Relaxed structures: Ag2GaAl6

One point defect at a time was put into Ag2GaAl6: Ga-on-Al antisite (next to 4 Ag, 7 Al and 1 Ga); O interstitial; N interstitial. The perfect cell has 27 atoms. Its lattice was held, and the atoms relaxed.

Ag2GaAl6 (C2/m), relaxed in PBEsol:
{"group": "C2/m", "cell": {"a": 9.306, "b": 8.618, "c": 4.079, "beta": 114.74}, "sites": [["Ag", "4g", 0, 0.3338, 0], ["Al", "4i", 0.1651, 0.5, 0.6639], ["Al", "8j", 0.1688, 0.1681, 0.67], ["Ga", "2a", 0, 0, 0]]}

A neutral Ga-on-Al antisite (next to 4 Ag, 7 Al and 1 Ga) in Ag2GaAl6 (C2/m), 27-atom cell, relaxed in r2SCAN:
27
Lattice="-7.6413 0 -3.6478 -6.3388 -4.3109 3.7528 -6.3388 4.3109 3.7528" pbc="T T T"
Ga -5.104 0 -2.422
Al -7.18 -1.434 -1.171
Al -7.18 1.434 -1.171
Al -11.85 -2.877 -1.127
Al -11.865 0 -1.135
Al -11.85 2.877 -1.127
Ag -13.973 -1.441 0.11
Ag -4.66 -1.447 0.093
Ga -9.325 0 0.071
Ag -13.973 1.441 0.11
Ag -4.66 1.447 0.093
Al -6.798 -2.867 1.266
Al -11.433 -1.454 1.312
Al -6.779 0 1.301
Al -11.433 1.454 1.312
Al -6.798 2.867 1.266
Al -8.874 -1.448 2.551
Al -13.532 0 2.557
Al -8.874 1.448 2.551
Ag -15.629 -1.446 3.789
Ga -11.001 0 3.778
Ag -15.629 1.446 3.789
Al -8.466 -2.867 4.988
Al -8.449 0 5.003
Al -8.466 2.867 4.988
Al -15.27 0 6.266
Ga -12.732 0 7.46

A neutral Ga-on-Al antisite (next to 4 Ag, 7 Al and 1 Ga) in Ag2GaAl6 (C2/m), 27-atom cell, relaxed in PBEsol:
27
Lattice="-7.628 0 -3.644 -6.3304 -4.309 3.7546 -6.3304 4.309 3.7546" pbc="T T T"
Ga -5.083 0 -2.418
Al -11.833 -2.873 -1.124
Al -11.858 0 -1.133
Al -11.833 2.873 -1.124
Ag -13.951 -1.44 0.116
Ag -4.654 -1.445 0.09
Ga -9.311 0 0.076
Ag -13.951 1.44 0.116
Ag -4.654 1.445 0.09
Al -6.787 -2.864 1.272
Al -11.414 -1.46 1.319
Al -6.757 0 1.308
Al -11.414 1.46 1.319
Al -6.787 2.864 1.272
Al -16.054 0 1.366
Al -13.5 -2.874 2.585
Al -8.862 -1.451 2.553
Al -13.522 0 2.557
Al -8.862 1.451 2.553
Al -13.5 2.874 2.585
Ag -15.608 -1.444 3.794
Ga -10.985 0 3.784
Ag -15.608 1.444 3.794
Al -8.454 -2.864 4.992
Al -8.454 2.864 4.992
Al -15.263 0 6.265
Ga -12.709 0 7.471

A neutral O interstitial in Ag2GaAl6 (C2/m), 27-atom cell, relaxed in r2SCAN:
28
Lattice="-7.6413 0 -3.6478 -6.3388 -4.3109 3.7528 -6.3388 4.3109 3.7528" pbc="T T T"
Ga -7.626 -0.051 -3.53
Al -9.734 -1.468 -2.339
Al -5.105 -0.051 -2.328
Al -9.734 1.365 -2.339
Al -7.194 -1.487 -1.094
Al -11.875 -0.051 -1.137
Al -7.194 1.384 -1.094
Al -11.907 -2.814 -1.05
Al -11.907 2.711 -1.05
Ga -9.33 -0.051 0.144
Ag -4.609 1.402 0.078
Ag -9.339 2.819 0.111
Al -11.491 -1.526 1.308
Al -6.77 -0.051 1.297
Al -11.491 1.423 1.308
Al -6.815 2.801 1.292
Al -8.887 -1.479 2.576
Al -13.655 -0.051 2.561
Al -8.887 1.376 2.576
Al -8.859 4.259 2.559
Ga -11.182 -0.051 3.558
Ag -6.362 -1.495 3.751
Ag -6.362 1.392 3.751
Ag -10.948 2.806 3.831
Ag -15.677 1.389 3.864
Al -8.396 -0.051 4.948
Al -13.154 1.407 5.045
O -10.136 -0.051 5.511

A neutral O interstitial in Ag2GaAl6 (C2/m), 27-atom cell, relaxed in PBEsol:
28
Lattice="-7.628 0 -3.644 -6.3304 -4.309 3.7546 -6.3304 4.309 3.7546" pbc="T T T"
Ga -7.614 -0.051 -3.533
Al -5.081 -0.051 -2.335
Al -9.718 1.371 -2.335
Al -7.181 1.386 -1.092
Al -11.889 -2.799 -1.046
Al -11.889 2.696 -1.046
Ga -9.316 -0.051 0.148
Ag -4.603 1.397 0.075
Ag -9.323 2.819 0.109
Al -11.469 -1.526 1.318
Al -6.75 -0.051 1.305
Al -11.469 1.423 1.318
Al -6.804 2.799 1.303
Al -16.048 2.835 1.42
Al -4.237 -0.051 2.502
Al -8.878 -1.483 2.583
Al -13.638 -0.051 2.571
Al -8.878 1.38 2.583
Al -8.858 4.258 2.557
Al -13.512 2.82 2.662
Ga -11.166 -0.051 3.576
Ag -6.354 -1.493 3.755
Ag -6.354 1.39 3.755
Ag -10.934 2.809 3.83
Ag -15.653 1.388 3.863
Al -8.375 -0.051 4.957
Al -13.135 1.407 5.057
O -10.138 -0.051 5.503

A neutral N interstitial in Ag2GaAl6 (C2/m), 27-atom cell, relaxed in r2SCAN:
28
Lattice="-7.6413 0 -3.6478 -6.3388 -4.3109 3.7528 -6.3388 4.3109 3.7528" pbc="T T T"
Ga -7.698 0.033 -3.567
Al -9.762 -1.4 -2.322
Al -9.849 1.476 -2.126
Al -11.786 -2.818 -1.083
Al -2.507 0.054 -1.07
N -11.327 1.518 -0.879
Ag -9.177 -2.802 0.078
Ag -4.633 -1.403 0.067
Ag -13.956 -1.417 0.174
Ga -9.076 -0.103 0.17
Al -11.29 1.486 1.053
Al -6.733 -2.851 1.317
Al -11.348 -1.408 1.254
Al -6.751 0.028 1.295
Al -16.087 0.025 1.454
Al -4.379 -0.159 2.447
Al -13.56 -2.849 2.548
Al -13.396 0.066 2.473
Al -8.945 1.483 2.526
Al -13.364 2.841 2.475
Al -8.818 -1.468 2.714
Ag -11.071 -2.863 3.555
Ga -10.984 0.033 3.702
Ag -6.581 1.44 3.78
Ag -15.402 -1.244 3.93
Al -13.073 -1.441 5.035
Al -17.669 0.021 5.017
Al -10.731 -1.129 6.18

A neutral N interstitial in Ag2GaAl6 (C2/m), 27-atom cell, relaxed in PBEsol:
28
Lattice="-7.628 0 -3.644 -6.3304 -4.309 3.7546 -6.3304 4.309 3.7546" pbc="T T T"
Ga -7.695 0.038 -3.565
Al -9.744 -1.406 -2.319
Al -9.825 1.483 -2.135
Al -11.765 -2.818 -1.074
Al -2.519 0.052 -1.079
N -11.285 1.511 -0.861
Ag -9.153 -2.798 0.077
Ag -4.624 -1.405 0.079
Ag -13.929 -1.416 0.184
Ga -9.076 -0.097 0.166
Al -11.274 1.495 1.074
Al -6.723 -2.844 1.324
Al -11.325 -1.415 1.264
Al -6.742 0.029 1.294
Al -16.054 0.021 1.472
Al -4.388 -0.154 2.445
Al -13.391 0.067 2.471
Al -8.936 1.486 2.529
Al -13.343 2.842 2.473
Al -13.542 -2.844 2.551
Al -8.808 -1.466 2.721
Ag -11.058 -2.868 3.565
Ga -10.973 0.036 3.703
Ag -6.572 1.436 3.77
Ag -15.375 -1.241 3.938
Al -13.051 -1.451 5.036
Al -17.628 0.019 5.02
Al -10.723 -1.137 6.183
